Relaxed structures: BaCuTeO6

The Cu and Te atoms of BaCuTeO6 were arranged in different patterns on the sites that they share. All patterns used one cell of 18 atoms with 4 of these sites, and the atoms and the lattice relaxed.

BaCuTeO6 (P312), relaxed in PBEsol (VASP):
{"group": "P312", "cell": {"a": 5.147, "c": 5.724}, "sites": [["Ba", "1a", 0, 0, 0], ["Cu", "1d", "1/3", "2/3", 0.5], ["O", "6l", 0.3904, 0.0007, 0.6942], ["Te", "1f", "2/3", "1/3", 0.5]]}

BaCuTeO6 (P-31c), relaxed in PBEsol (VASP):
{"group": "P-31c", "cell": {"a": 5.147, "c": 11.441}, "sites": [["Ba", "2b", 0, 0, 0], ["Cu", "2c", "1/3", "2/3", 0.25], ["O", "12i", 0.0006, 0.3902, 0.8471], ["Te", "2d", "1/3", "2/3", 0.75]]}

BaCuTeO6 (P-31m), unstable to distortion according to a learned potential, relaxed in PBEsol (VASP):
{"group": "P-31m", "cell": {"a": 5.295, "c": 11.295}, "sites": [["Ba", "2e", 0, 0, 0.2035], ["Cu", "2c", "1/3", "2/3", 0], ["O", "6k", 0, 0.3793, 0.5984], ["O", "6k", 0, 0.4065, 0.0924], ["Te", "2d", "1/3", "2/3", 0.5]]}
